Relaxed structures: BN

In BN, every N atom was replaced by P, As or Sb. Each began in the structure of BN, and the atoms and the lattice relaxed within its symmetry.

BAs (Fmm2), relaxed in rev-vdW-DF2 (VASP):
{"group": "Fmm2", "cell": {"a": 3.393, "b": 7.576, "c": 5.859}, "sites": [["As", "4a", 0, 0, 0.3335], ["B", "4a", 0, 0, 0.9998]]}

BSb (Fmm2), relaxed in rev-vdW-DF2 (VASP):
{"group": "Fmm2", "cell": {"a": 3.749, "b": 7.593, "c": 6.447}, "sites": [["B", "4a", 0, 0, 0], ["Sb", "4a", 0, 0, 0.3333]]}
